Crystal record: Ca4TeO3 (Pm-3m)

This crystal was modelled from CaO (Fm-3m) by replacing 25% of the O by Te in an ordered pattern.

VASP relaxed the cell in r2SCAN, with PBE PAW potentials (O, Ca_sv, Te), a 520 eV cutoff, Gaussian smearing of 0.02 eV. That geometry also served for the hybrid DD-RSH-CAM (VASP). A copy was also relaxed with the hybrid HSE06 (VASP) and PBEsol (VASP).

Computing times, on virtual CPUs of a shared Intel Xeon server
Method | k-points | One run
r2SCAN (VASP) | 5×5×5 | 83 s on 1 CPU
PBEsol (VASP) | 5×5×5 | 36 s on 1 CPU
LAK (VASP) | 5×5×5 | 3.1 min on 1 CPU
MS1 (VASP) | 5×5×5 | 1.7 min on 1 CPU
DD-RSH-CAM (VASP) | 3×3×3 | 3.6 min on 2 CPUs
HSE06 (VASP) | 3×3×3 | 2 min on 8 CPUs
HSE06+BSE (VASP) | 5×5×5 | 7.9 min on 16 CPUs
One run is the wall time to compute the 8-atom cell from scratch, at fixed geometry with those k-points, plus any analysis of its bands, orbitals and charges, which differs between methods. One run of DD-RSH-CAM (VASP) leaves out the run for its permittivity. Semilocal runs correct the energies, forces and stresses of HSE06 (VASP) for a coarse k-mesh, and a single run's time leaves them out. The time of a method with +BSE in its name includes its semilocal bands and screening, but not the run whose gap it borrows.

A machine-learned potential finds that this structure, once disturbed, distorts and gains at least 476 meV per atom. Spin-orbit coupling is left out of the properties listed below, though the crystal holds Te. DD-RSH-CAM is a range-separated dielectric-dependent hybrid on PBE, with full exact exchange at short range and a share 1/ε∞ at long range. Its range is here the published mean, and isn't fitted. By the cell's electronic permittivity in PBEsol, 1/ε∞ is 19.7%. The HSE06 k-mesh is coarse, which can put its gap about 0.05 eV off.

{"space_group": "Pm-3m (No. 221)", "abc_angstrom": [5.407, 5.407, 5.407], "angles": [90, 90, 90], "sites": [["Te", "1b", 0.5, 0.5, 0.5], ["O", "3d", 0, 0, 0.5], ["Ca", "1a", 0, 0, 0], ["Ca", "3c", 0, 0.5, 0.5]]}

Property | Method and value
Band gap (eV) | r2SCAN gives 2.74, HSE06 gives 3.53, PBEsol gives 2.18, DD-RSH-CAM gives 4.32
Formation energy (eV/atom) | r2SCAN gives −2.193, HSE06 gives −2.019, PBEsol gives −2.032
Volume per atom (Å³) | r2SCAN gives 19.76, HSE06 gives 19.73, PBEsol gives 19.24
Bulk modulus (GPa) | PBEsol gives 68
Harmonic-mean electron mass (m_e) | r2SCAN gives 0.482, PBEsol gives 0.450
Harmonic-mean hole mass (m_e) | r2SCAN gives 0.53, PBEsol gives 0.45
Mean electronic permittivity | PBEsol gives 5.10

In r2SCAN the gap is direct in this ordered cell; the valence edge is mainly O p and Te p; the conduction edge is mainly Ca d. Excitons were added by the Bethe-Salpeter equation (HSE06+BSE, in VASP), on r2SCAN bands moved rigidly to the gap of HSE06. The equation's k-mesh and limited bands can put its refractive index 5% off, or 10% near the absorption edge. HSE06's gap is often 1 to 3 eV too narrow in a wide-gap crystal, and about 1 eV in a thin film, which puts the excitons too low by as much, and an index up to 15% too high. In HSE06+BSE, the mean refractive index at 589 nm is 2.36.

At 0 K, PBEsol finds it unstable, with imaginary vibration at the zone centre (down to 178i cm⁻¹).